Relaxed structures from a DFT study of interstitial Cu in Ga2O3 (R-3c)

They can include metastable forms and reference structures, such as a clean host or a free molecule. Learned potentials proposed many of the starting structures, and made any amorphous part.

A periodic cell (CuGa32O48, charge +1), relaxed in r2SCAN:
81
Lattice="-4.9855 -8.6352 0 -9.971 0 0 -4.9855 -2.8784 -8.9624" pbc="T T T"
Ga -9.978 -8.651 -8.685
Ga -12.476 -4.309 -8.682
Ga -7.47 -4.319 -8.677
Ga -14.957 -8.639 -8.542
O -9.186 -7.069 -7.91
O -11.51 -5.795 -7.916
O -9.238 -4.425 -7.906
O -13.966 -10.083 -7.814
O -8.997 -10.07 -7.837
O -16.702 -8.775 -7.813
O -11.702 -8.772 -7.842
O -14.205 -7.057 -7.817
O -6.495 -5.749 -7.842
O -14.195 -4.446 -7.838
O -11.72 -2.755 -7.835
O -6.726 -2.758 -7.835
Ga -12.475 -7.217 -7.017
Ga -7.464 -7.195 -7.025
Ga -9.982 -2.873 -7.018
Ga -4.983 -2.88 -7.023
Ga -9.996 -5.772 -6.709
Ga -17.457 -10.072 -6.416
Ga -12.462 -10.089 -6.42
Ga -14.948 -5.754 -6.422
O -8.185 -5.855 -5.665
O -10.772 -4.189 -5.652
O -15.713 -10.203 -5.598
O -10.734 -10.222 -5.6
O -13.218 -8.516 -5.6
O -8.238 -8.489 -5.595
O -15.928 -7.199 -5.6
O -10.941 -7.227 -5.643
O -13.204 -5.894 -5.596
O -5.713 -4.188 -5.602
O -13.452 -2.862 -5.597
O -8.472 -2.895 -5.59
Ga -9.971 -8.672 -4.784
Ga -14.95 -8.634 -4.776
Ga -12.497 -4.302 -4.781
Ga -7.424 -4.288 -4.785
Cu -9.849 -5.701 -4.478
Ga -12.491 -7.213 -4.18
Ga -7.436 -7.223 -4.18
Ga -4.978 -2.875 -4.186
Ga -9.974 -2.826 -4.174
O -6.483 -8.654 -3.362
O -11.469 -8.624 -3.368
O -14.216 -7.323 -3.363
O -6.744 -5.621 -3.37
O -4.009 -4.32 -3.362
O -11.703 -3.022 -3.365
O -6.714 -3.001 -3.364
O -9.203 -1.286 -3.361
O -4.223 -1.312 -3.361
O -9.178 -7.338 -3.315
O -11.729 -5.653 -3.317
O -9.005 -4.257 -3.292
Ga -4.995 -5.763 -2.545
Ga -7.477 -1.431 -2.543
Ga -2.482 -1.444 -2.539
Ga -9.998 -5.769 -2.249
Ga -9.961 -8.656 -1.943
Ga -14.955 -8.636 -1.939
Ga -12.484 -4.321 -1.943
Ga -7.481 -4.307 -1.938
O -13.218 -8.761 -1.124
O -8.226 -8.767 -1.121
O -5.752 -7.072 -1.127
O -13.447 -5.77 -1.123
O -8.451 -5.735 -1.055
O -5.743 -4.464 -1.15
O -8.245 -2.744 -1.122
O -3.244 -2.744 -1.145
O -10.948 -1.445 -1.124
O -5.98 -1.44 -1.146
O -10.715 -7.109 -1.048
O -10.769 -4.453 -1.048
Ga -4.989 -2.883 -0.419
Ga -12.481 -7.202 -0.275
Ga -7.473 -7.21 -0.281
Ga -9.97 -2.87 -0.283

A periodic cell (CuGa32O48, charge +3, atomic moments summing to 1.9 μB), relaxed in r2SCAN:
81
Lattice="-4.9855 -8.6352 0 -9.971 0 0 -4.9855 -2.8784 -8.9624" pbc="T T T"
Ga -9.966 -8.658 -8.692
Ga -12.484 -4.311 -8.691
Ga -7.461 -4.305 -8.691
Ga -14.955 -8.636 -8.48
O -9.152 -7.072 -7.944
O -11.518 -5.809 -7.945
O -9.24 -4.389 -7.943
O -13.939 -10.063 -7.801
O -8.985 -10.071 -7.839
O -16.698 -8.803 -7.8
O -11.668 -8.741 -7.798
O -14.229 -7.042 -7.801
O -6.535 -5.737 -7.798
O -14.198 -4.453 -7.839
O -11.707 -2.792 -7.798
O -6.728 -2.747 -7.838
Ga -12.497 -7.197 -7.038
Ga -7.458 -7.228 -7.038
Ga -4.985 -2.879 -7.035
Ga -9.954 -2.849 -7.039
Ga -9.97 -5.758 -6.84
Ga -17.46 -10.079 -6.415
Ga -12.456 -10.084 -6.416
Ga -14.952 -5.748 -6.415
O -15.709 -10.235 -5.6
O -10.737 -10.231 -5.596
O -13.196 -8.494 -5.599
O -8.235 -8.473 -5.585
O -15.961 -7.186 -5.598
O -10.827 -7.137 -5.596
O -13.187 -5.906 -5.586
O -8.347 -5.814 -5.594
O -10.736 -4.329 -5.593
O -5.715 -4.189 -5.595
O -13.46 -2.857 -5.594
O -8.489 -2.898 -5.584
Ga -9.962 -8.711 -4.794
Ga -14.955 -8.637 -4.782
Ga -12.531 -4.289 -4.795
Ga -7.418 -4.276 -4.794
Cu -9.97 -5.758 -4.481
Ga -12.522 -7.241 -4.167
Ga -7.409 -7.227 -4.167
Ga -4.985 -2.879 -4.18
Ga -9.978 -2.805 -4.168
O -6.48 -8.659 -3.367
O -11.452 -8.618 -3.377
O -14.225 -7.327 -3.366
O -9.204 -7.187 -3.369
O -11.593 -5.703 -3.368
O -6.753 -5.61 -3.376
O -9.113 -4.379 -3.366
O -3.979 -4.331 -3.364
O -11.705 -3.043 -3.377
O -6.744 -3.022 -3.362
O -9.203 -1.285 -3.366
O -4.232 -1.282 -3.361
Ga -4.988 -5.768 -2.546
Ga -7.484 -1.432 -2.546
Ga -2.481 -1.437 -2.547
Ga -9.97 -5.759 -2.121
Ga -9.986 -8.668 -1.922
Ga -14.956 -8.637 -1.926
Ga -12.482 -4.288 -1.923
Ga -7.444 -4.319 -1.923
O -8.233 -8.724 -1.163
O -13.406 -5.779 -1.163
O -5.712 -4.475 -1.161
O -8.272 -2.775 -1.163
O -3.242 -2.713 -1.161
O -6.001 -1.454 -1.16
O -13.212 -8.769 -1.123
O -5.743 -7.063 -1.123
O -10.956 -1.445 -1.123
O -10.701 -7.127 -1.018
O -8.422 -5.708 -1.016
O -10.788 -4.444 -1.017
Ga -4.986 -2.881 -0.481
Ga -12.48 -7.211 -0.27
Ga -7.457 -7.206 -0.269
Ga -9.975 -2.859 -0.269

A periodic cell (CuGa32O48, charge +2, atomic moments summing to 1 μB), relaxed in r2SCAN:
81
Lattice="-4.9855 -8.6352 0 -9.971 0 0 -4.9855 -2.8784 -8.9624" pbc="T T T"
Ga -9.97 -8.662 -8.697
Ga -12.481 -4.307 -8.686
Ga -7.469 -4.315 -8.687
Ga -14.95 -8.643 -8.505
O -9.157 -7.082 -7.939
O -11.514 -5.804 -7.941
O -9.239 -4.417 -7.918
O -13.957 -10.085 -7.806
O -8.987 -10.074 -7.839
O -16.695 -8.796 -7.804
O -11.69 -8.778 -7.84
O -14.217 -7.05 -7.803
O -6.522 -5.742 -7.809
O -14.198 -4.447 -7.83
O -11.705 -2.784 -7.805
O -6.731 -2.76 -7.84
Ga -12.477 -7.224 -7.038
Ga -7.46 -7.217 -7.028
Ga -9.959 -2.874 -7.017
Ga -4.991 -2.882 -7.029
Ga -9.986 -5.797 -6.792
Ga -17.456 -10.08 -6.417
Ga -12.466 -10.095 -6.422
Ga -14.949 -5.751 -6.412
O -10.923 -7.236 -5.691
O -15.714 -10.24 -5.589
O -10.74 -10.238 -5.608
O -13.226 -8.518 -5.606
O -8.241 -8.482 -5.595
O -15.957 -7.192 -5.599
O -13.193 -5.897 -5.593
O -8.312 -5.834 -5.596
O -10.724 -4.308 -5.582
O -5.721 -4.195 -5.588
O -13.455 -2.863 -5.594
O -8.482 -2.901 -5.577
Ga -9.982 -8.696 -4.818
Ga -14.961 -8.643 -4.78
Ga -12.516 -4.294 -4.787
Ga -7.428 -4.284 -4.764
Cu -9.97 -5.758 -4.48
Ga -12.512 -7.232 -4.196
Ga -7.425 -7.221 -4.174
Ga -4.979 -2.874 -4.182
Ga -9.959 -2.82 -4.144
O -6.485 -8.654 -3.368
O -11.459 -8.615 -3.384
O -14.219 -7.322 -3.373
O -9.216 -7.209 -3.378
O -11.629 -5.681 -3.365
O -6.747 -5.619 -3.368
O -3.984 -4.325 -3.362
O -11.7 -3.034 -3.367
O -6.715 -2.998 -3.355
O -9.2 -1.278 -3.354
O -4.226 -1.277 -3.373
O -9.017 -4.28 -3.271
Ga -4.991 -5.765 -2.549
Ga -7.474 -1.421 -2.54
Ga -2.484 -1.436 -2.545
Ga -9.954 -5.719 -2.169
Ga -14.95 -8.635 -1.933
Ga -9.981 -8.642 -1.945
Ga -12.481 -4.3 -1.933
Ga -7.463 -4.292 -1.923
O -8.236 -8.733 -1.156
O -13.418 -5.775 -1.152
O -5.723 -4.466 -1.158
O -3.245 -2.721 -1.158
O -5.984 -1.432 -1.156
O -13.209 -8.756 -1.121
O -5.742 -7.069 -1.131
O -8.251 -2.738 -1.122
O -10.953 -1.442 -1.123
O -10.701 -7.099 -1.043
O -8.426 -5.712 -1.02
O -10.783 -4.435 -1.022
Ga -4.99 -2.873 -0.456
Ga -12.471 -7.202 -0.275
Ga -7.46 -7.209 -0.276
Ga -9.971 -2.854 -0.264

A periodic cell (CuGa32O48, charge +3, atomic moments summing to 1.9 μB), relaxed in r2SCAN:
81
Lattice="-4.9855 -8.6352 0 -9.971 0 0 -4.9855 -2.8784 -8.9624" pbc="T T T"
Ga -9.978 -8.647 -8.666
Ga -12.483 -4.306 -8.665
Ga -7.471 -4.307 -8.665
Ga -14.966 -8.631 -8.435
O -9.16 -7.067 -7.917
O -11.524 -5.807 -7.922
O -9.25 -4.385 -7.921
O -13.949 -10.064 -7.756
O -8.996 -10.061 -7.805
O -16.713 -8.794 -7.754
O -11.68 -8.741 -7.774
O -14.228 -7.038 -7.755
O -6.535 -5.738 -7.775
O -14.196 -4.448 -7.803
O -11.714 -2.783 -7.773
O -6.739 -2.75 -7.801
Ga -12.492 -7.196 -6.998
Ga -7.473 -7.211 -6.995
Ga -9.969 -2.853 -6.998
Ga -4.991 -2.874 -7.012
Ga -9.978 -5.752 -6.826
Ga -17.463 -10.066 -6.38
Ga -12.474 -10.083 -6.38
Ga -14.953 -5.752 -6.382
O -15.714 -10.232 -5.561
O -10.753 -10.233 -5.571
O -13.202 -8.487 -5.561
O -15.972 -7.181 -5.561
O -8.381 -5.807 -5.552
O -10.734 -4.347 -5.55
O -5.712 -4.188 -5.573
O -13.469 -2.845 -5.572
O -8.247 -8.465 -5.541
O -10.822 -7.112 -5.544
O -13.187 -5.9 -5.545
O -8.498 -2.903 -5.544
Ga -9.982 -8.719 -4.774
Ga -12.542 -4.269 -4.778
Ga -7.408 -4.278 -4.779
Ga -14.962 -8.631 -4.748
Ga -9.976 -5.75 -4.384
Ga -4.993 -2.877 -4.151
Ga -12.545 -7.232 -4.12
Ga -7.412 -7.24 -4.117
Ga -9.975 -2.788 -4.118
O -11.455 -8.605 -3.351
O -6.769 -5.607 -3.354
O -11.708 -3.049 -3.352
O -6.484 -8.671 -3.33
O -14.247 -7.32 -3.33
O -9.204 -7.194 -3.307
O -11.611 -5.702 -3.307
O -9.113 -4.362 -3.314
O -3.991 -4.328 -3.341
O -6.751 -3.016 -3.341
O -9.2 -1.27 -3.33
O -4.236 -1.284 -3.338
Ga -5.007 -5.757 -2.517
Ga -2.489 -1.451 -2.517
Ga -7.48 -1.42 -2.518
Cu -9.976 -5.757 -2.052
Ga -14.965 -8.635 -1.889
Ga -9.971 -8.641 -1.911
Ga -12.475 -4.32 -1.912
Ga -7.488 -4.309 -1.917
O -13.216 -8.759 -1.093
O -8.231 -8.735 -1.125
O -5.759 -7.061 -1.093
O -13.428 -5.778 -1.124
O -5.742 -4.47 -1.143
O -8.272 -2.757 -1.125
O -3.24 -2.732 -1.14
O -10.959 -1.45 -1.091
O -5.997 -1.433 -1.141
O -10.693 -7.129 -0.939
O -8.431 -5.692 -0.941
O -10.805 -4.449 -0.941
Ga -4.994 -2.878 -0.477
Ga -12.499 -7.2 -0.232
Ga -7.465 -7.215 -0.232
Ga -9.966 -2.849 -0.233

A periodic cell (CuGa76O114, charge +1), relaxed in r2SCAN:
191
Lattice="7.4783 10.0743 4.4812 12.4638 -1.4392 -4.4812 -4.9855 11.5135 -4.4812" pbc="T T T"
O 8.235 8.503 -7.838
O 5.742 10.194 -7.841
O 8.471 11.495 -7.838
Ga 7.48 10.068 -7.007
Ga 7.473 7.202 -6.43
Ga 4.99 11.485 -6.42
Ga 9.973 11.515 -6.424
O 9.164 4.455 -5.653
O 6.483 5.771 -5.605
O 11.471 5.752 -5.595
O 4.225 7.066 -5.602
O 9.214 7.074 -5.598
O 1.735 8.765 -5.602
O 6.718 8.767 -5.6
O 11.705 8.765 -5.601
O 4 10.066 -5.602
O 8.987 10.079 -5.599
O 1.737 11.381 -5.604
O 6.723 11.384 -5.589
O 11.706 11.384 -5.602
O 9.21 13.085 -5.607
O 11.478 14.393 -5.603
O 9.217 15.703 -5.603
O 4.24 13.044 -5.532
O 6.507 14.417 -5.537
Ga 7.436 4.336 -4.781
Ga 12.517 4.352 -4.783
Ga 0.001 8.641 -4.776
Ga 4.981 8.63 -4.774
Ga 9.97 8.653 -4.775
Ga 2.474 12.942 -4.757
Ga 7.489 12.946 -4.758
Ga 12.457 12.955 -4.779
Ga 9.976 17.271 -4.777
Cu 10.071 2.927 -4.482
Ga 12.51 1.414 -4.182
Ga 4.971 5.764 -4.187
Ga 9.967 5.815 -4.175
Ga -2.495 10.077 -4.186
Ga 2.486 10.068 -4.186
Ga 7.477 10.07 -4.182
Ga 12.457 10.075 -4.187
Ga 9.974 14.393 -4.187
Ga 12.464 18.694 -4.186
Ga 4.984 14.392 -4.051
O 8.467 0.004 -3.363
O 13.206 3.017 -3.367
O 5.957 4.32 -3.362
O 3.244 5.629 -3.361
O 8.231 5.618 -3.364
O 13.23 5.634 -3.361
O 0.752 7.325 -3.355
O 5.74 7.324 -3.361
O 10.736 7.351 -3.354
O -1.513 8.639 -3.359
O 3.473 8.635 -3.361
O 8.458 8.634 -3.36
O 13.445 8.641 -3.359
O 0.752 9.943 -3.36
O 5.739 9.939 -3.363
O 10.724 9.951 -3.361
O -1.735 11.641 -3.361
O 3.237 11.635 -3.356
O 8.236 11.64 -3.359
O 13.21 11.643 -3.362
O 0.973 12.951 -3.36
O 10.951 12.955 -3.363
O -1.742 14.264 -3.36
O 8.242 14.258 -3.357
O 13.218 14.261 -3.36
O 10.725 15.962 -3.363
O 15.708 15.96 -3.371
O 8.464 17.273 -3.364
O 13.444 17.265 -3.362
O 10.728 18.58 -3.362
O 10.767 1.292 -3.315
O 8.207 2.979 -3.316
O 10.938 4.381 -3.294
O 5.971 12.942 -3.334
O 3.234 14.26 -3.334
O 5.748 15.973 -3.334
Ga 4.978 2.877 -2.529
Ga 14.955 2.883 -2.535
Ga -2.5 7.215 -2.542
Ga 2.494 7.202 -2.537
Ga 7.476 7.198 -2.534
Ga 12.47 7.205 -2.527
Ga -0.003 11.509 -2.533
Ga 4.976 11.494 -2.54
Ga 9.976 11.517 -2.535
Ga 14.931 11.495 -2.541
Ga 2.475 15.847 -2.544
Ga 7.501 15.836 -2.536
Ga 12.456 15.829 -2.538
Ga 9.969 20.145 -2.536
Ga 9.946 2.871 -2.249
Ga 2.501 4.316 -1.95
Ga 4.984 -0.007 -1.942
Ga 7.449 4.326 -1.939
Ga 12.475 4.333 -1.935
Ga -0.003 8.639 -1.947
Ga 4.989 8.629 -1.947
Ga 9.967 8.641 -1.941
Ga 14.954 8.63 -1.949
Ga 2.47 12.947 -1.942
Ga 7.49 12.936 -1.939
Ga 12.459 12.951 -1.949
Ga -0.009 17.271 -1.947
Ga 4.991 17.29 -1.942
Ga 9.973 17.275 -1.948
O -0.705 4.224 -1.182
O 16.475 11.477 -1.162
O 4.235 1.565 -1.118
O 1.523 2.87 -1.119
O 6.495 2.875 -1.11
O 4.232 4.188 -1.121
O 1.764 5.891 -1.125
O 6.716 5.892 -1.121
O 11.707 5.891 -1.106
O 16.695 5.885 -1.121
O 4.007 7.2 -1.118
O 8.989 7.195 -1.124
O 13.976 7.194 -1.12
O 1.733 8.506 -1.12
O 6.723 8.505 -1.121
O 11.704 8.503 -1.117
O 16.688 8.49 -1.123
O 4.227 10.198 -1.121
O 9.215 10.207 -1.119
O 14.194 10.199 -1.119
O 1.506 11.512 -1.116
O 6.498 11.502 -1.124
O 11.483 11.513 -1.12
O 4.222 12.812 -1.147
O 9.219 12.821 -1.118
O 14.204 12.817 -1.119
O 1.723 14.527 -1.129
O 6.735 14.522 -1.145
O 11.707 14.52 -1.122
O 3.994 15.842 -1.148
O 8.995 15.834 -1.121
O 1.73 17.146 -1.123
O 6.729 17.146 -1.122
O 4.228 18.845 -1.117
O 6.493 20.148 -1.118
O 9.173 4.19 -1.049
Ga 4.984 14.394 -0.429
Ga 2.508 1.426 -0.295
Ga 4.981 5.759 -0.295
Ga 9.971 5.773 -0.277
Ga 17.449 10.033 -0.297
Ga 2.488 10.072 -0.296
Ga 7.481 10.07 -0.296
Ga 12.452 10.068 -0.294
Ga 9.975 14.391 -0.297
Ga 2.491 18.717 -0.296
Ga 4.975 2.881 0.299
Ga 2.51 7.208 0.297
Ga 7.475 7.2 0.294
Ga 12.468 7.199 0.3
Ga 4.983 11.499 0.275
Ga 9.974 11.512 0.294
Ga 14.923 11.494 0.301
Ga 2.474 15.842 0.273
Ga 7.49 15.839 0.281
O 3.443 14.36 1.046
O 5.733 4.451 1.116
O 3.472 5.758 1.12
O 8.456 5.768 1.124
O 5.74 7.066 1.12
O 10.726 7.073 1.123
O 3.254 8.771 1.121
O 8.231 8.767 1.12
O 13.221 8.766 1.121
O 5.967 10.078 1.123
O 10.949 10.073 1.121
O 3.25 11.383 1.111
O 8.238 11.38 1.12
O 13.202 11.38 1.124
O 5.772 13.08 1.054
O 10.724 13.082 1.122
O 8.461 14.394 1.108
O 5.72 15.726 1.056
Ga 4.993 8.634 1.943
Ga 9.965 8.643 1.947
Ga 7.5 12.946 1.936
Ga 4.959 14.38 2.251
Ga 7.479 10.075 2.532
O 6.498 8.639 3.36
O 9.212 9.945 3.361
O 6.722 11.656 3.364

A periodic cell (CuGa76O114, charge +3, atomic moments summing to 1.9 μB), relaxed in r2SCAN:
191
Lattice="7.4783 10.0743 4.4812 12.4638 -1.4392 -4.4812 -4.9855 11.5135 -4.4812" pbc="T T T"
O 8.241 8.498 -7.836
O 5.746 10.235 -7.843
O 8.466 11.498 -7.838
Ga 7.486 10.067 -7.005
Ga 7.47 7.205 -6.435
Ga 4.963 11.459 -6.388
Ga 9.976 11.515 -6.425
O 9.192 4.305 -5.587
O 11.448 5.748 -5.595
O 6.49 5.77 -5.606
O 9.21 7.034 -5.6
O 4.232 7.058 -5.598
O 1.737 8.762 -5.604
O 6.715 8.773 -5.605
O 11.698 8.761 -5.604
O 3.993 10.047 -5.597
O 8.98 10.078 -5.603
O 1.744 11.383 -5.617
O 6.712 11.414 -5.628
O 11.707 11.382 -5.609
O 9.211 13.088 -5.616
O 11.484 14.394 -5.603
O 9.242 15.704 -5.596
O 4.251 13.025 -5.513
O 6.536 14.437 -5.511
Ga 7.401 4.338 -4.788
Ga 12.52 4.373 -4.787
Ga 0.005 8.646 -4.784
Ga 4.982 8.618 -4.765
Ga 9.966 8.649 -4.783
Ga 2.471 12.938 -4.752
Ga 12.454 12.954 -4.784
Ga 9.987 17.278 -4.768
Ga 7.501 12.938 -4.75
Cu 9.971 2.876 -4.481
Ga 12.54 1.417 -4.173
Ga 4.968 5.759 -4.18
Ga 9.953 5.833 -4.173
Ga -2.492 10.093 -4.198
Ga 2.486 10.064 -4.182
Ga 7.478 10.06 -4.182
Ga 12.45 10.07 -4.197
Ga 9.981 14.392 -4.18
Ga 12.472 18.693 -4.181
Ga 4.986 14.39 -3.974
O 8.494 0.008 -3.368
O 10.75 1.45 -3.374
O 8.345 2.917 -3.374
O 13.194 3.034 -3.367
O 5.991 4.298 -3.362
O 10.818 4.265 -3.374
O 3.239 5.622 -3.358
O 8.225 5.592 -3.367
O 13.189 5.616 -3.361
O 5.74 7.314 -3.359
O 10.737 7.338 -3.357
O 3.474 8.633 -3.354
O 8.461 8.617 -3.375
O 13.45 8.646 -3.356
O -1.501 8.662 -3.367
O 0.755 9.948 -3.361
O 5.741 9.934 -3.37
O 10.722 9.938 -3.365
O 3.235 11.634 -3.356
O 8.235 11.632 -3.367
O 13.193 11.642 -3.367
O -1.739 11.652 -3.365
O 0.972 12.956 -3.369
O 10.951 12.951 -3.362
O -1.753 14.27 -3.374
O 8.249 14.253 -3.354
O 10.728 15.963 -3.355
O 8.468 17.273 -3.371
O 13.455 17.265 -3.359
O 10.738 18.584 -3.36
O 0.749 7.328 -3.348
O 5.978 12.933 -3.328
O 3.227 14.26 -3.329
O 13.224 14.257 -3.348
O 15.722 15.93 -3.335
O 5.752 15.979 -3.328
Ga -2.469 7.25 -2.573
Ga 14.898 11.507 -2.572
Ga 4.973 2.877 -2.525
Ga 14.965 2.882 -2.532
Ga 2.492 7.204 -2.536
Ga 7.472 7.202 -2.532
Ga 12.468 7.209 -2.525
Ga -0.008 11.512 -2.541
Ga 4.975 11.481 -2.542
Ga 9.977 11.507 -2.543
Ga 7.511 15.836 -2.541
Ga 12.458 15.828 -2.537
Ga 2.47 15.855 -2.545
Ga 9.969 20.139 -2.534
Ga 9.97 2.879 -2.128
Ga 2.504 4.322 -1.952
Ga 0.002 8.645 -1.952
Ga 14.954 8.626 -1.953
Ga 12.455 12.95 -1.952
Ga 4.986 -0.006 -1.944
Ga 12.52 4.323 -1.908
Ga 7.444 4.365 -1.908
Ga 4.982 8.623 -1.94
Ga 9.966 8.639 -1.944
Ga 2.462 12.945 -1.94
Ga 7.498 12.927 -1.937
Ga -0.007 17.277 -1.938
Ga 4.997 17.301 -1.938
Ga 9.981 17.271 -1.941
O 4.221 12.804 -1.154
O 6.744 14.523 -1.152
O 3.993 15.849 -1.154
O 4.239 1.575 -1.123
O 1.487 2.898 -1.119
O 6.529 2.872 -1.147
O 4.24 4.189 -1.125
O -0.866 4.277 -1.106
O 1.751 5.886 -1.123
O 6.705 5.909 -1.115
O 11.686 5.862 -1.148
O 16.699 5.894 -1.118
O 3.995 7.197 -1.115
O 8.987 7.189 -1.134
O 13.971 7.187 -1.125
O 1.722 8.497 -1.107
O 6.72 8.505 -1.122
O 11.708 8.494 -1.122
O 16.686 8.492 -1.125
O 4.222 10.196 -1.114
O 9.218 10.204 -1.128
O 14.229 10.216 -1.119
O 1.505 11.51 -1.112
O 6.499 11.495 -1.126
O 11.492 11.507 -1.124
O 16.601 11.564 -1.107
O 9.223 12.818 -1.112
O 14.225 12.796 -1.114
O 1.723 14.529 -1.128
O 11.723 14.514 -1.107
O 9 15.828 -1.113
O 6.737 17.15 -1.126
O 1.736 17.152 -1.115
O 4.23 18.849 -1.112
O 6.495 20.152 -1.128
O 9.155 4.198 -1.03
Ga 4.985 14.393 -0.505
Ga 2.51 1.436 -0.301
Ga 4.972 5.767 -0.284
Ga 9.972 5.782 -0.269
Ga 17.469 9.997 -0.307
Ga 2.482 10.069 -0.297
Ga 7.485 10.064 -0.302
Ga 12.452 10.061 -0.303
Ga 9.982 14.386 -0.297
Ga 2.494 18.723 -0.297
Ga 4.974 2.885 0.298
Ga 2.501 7.209 0.302
Ga 7.473 7.204 0.301
Ga 12.474 7.201 0.299
Ga 4.988 11.488 0.268
Ga 9.985 11.506 0.284
Ga 14.897 11.457 0.309
Ga 2.47 15.845 0.267
Ga 7.501 15.845 0.271
O 5.801 13.073 1.031
O 3.435 14.347 1.031
O 5.721 15.759 1.032
O 5.733 4.453 1.111
O 3.464 5.764 1.123
O 8.459 5.773 1.126
O 5.739 7.066 1.127
O 10.734 7.073 1.114
O 3.248 8.776 1.123
O 8.236 8.765 1.12
O 13.234 8.774 1.106
O 5.971 10.081 1.133
O 10.96 10.074 1.116
O 3.272 11.409 1.148
O 8.251 11.363 1.114
O 13.202 11.386 1.124
O 10.716 13.083 1.126
O 8.428 14.4 1.148
Ga 4.992 8.633 1.943
Ga 9.973 8.646 1.938
Ga 7.513 12.907 1.909
Ga 4.985 14.393 2.13
Ga 7.485 10.07 2.529
O 6.498 8.653 3.374
O 9.216 9.957 3.357
O 6.733 11.679 3.367
